Relaxed structures: Cu2SeBr

In Cu2SeBr, one Br atom in 7 was replaced by S or Cl. All runs used one cell of 28 atoms, in which the atoms and the lattice relaxed.

S substituting for Br in Cu2SeBr (R3m), 1 in 7, relaxed in PBEsol (VASP):
{"group": "R3", "cell": {"a": 10.165, "c": 19.281}, "sites": [["Br", "9b", 0.0485, 0.2399, 0.4715], ["Br", "9b", 0.1394, 0.7117, 0.806], ["Cu", "3a", 0, 0, 0.4215], ["Cu", "3a", 0, 0, 0.9202], ["Cu", "9b", 0.0446, 0.2348, 0.0866], ["Cu", "9b", 0.0453, 0.2362, 0.6009], ["Cu", "9b", 0.1422, 0.7156, 0.936], ["Cu", "9b", 0.1621, 0.7087, 0.4255], ["S", "3a", 0, 0, 0.8051], ["Se", "3a", 0, 0, 0.3028], ["Se", "9b", 0.0451, 0.2328, 0.9676], ["Se", "9b", 0.1428, 0.713, 0.3059]]}

Cl substituting for Br in Cu2SeBr (R3m), 1 in 7, relaxed in PBEsol (VASP):
{"group": "R3", "cell": {"a": 10.159, "c": 19.473}, "sites": [["Br", "9b", 0.0491, 0.2404, 0.4722], ["Br", "9b", 0.1421, 0.7162, 0.8059], ["Cl", "3a", 0, 0, 0.8057], ["Cu", "3a", 0, 0, 0.4212], ["Cu", "3a", 0, 0, 0.9302], ["Cu", "9b", 0.0484, 0.2395, 0.6012], ["Cu", "9b", 0.0488, 0.2372, 0.0869], ["Cu", "9b", 0.141, 0.7124, 0.9351], ["Cu", "9b", 0.1514, 0.7122, 0.4219], ["Se", "3a", 0, 0, 0.3034], ["Se", "9b", 0.0485, 0.2367, 0.9691], ["Se", "9b", 0.1448, 0.7144, 0.3041]]}
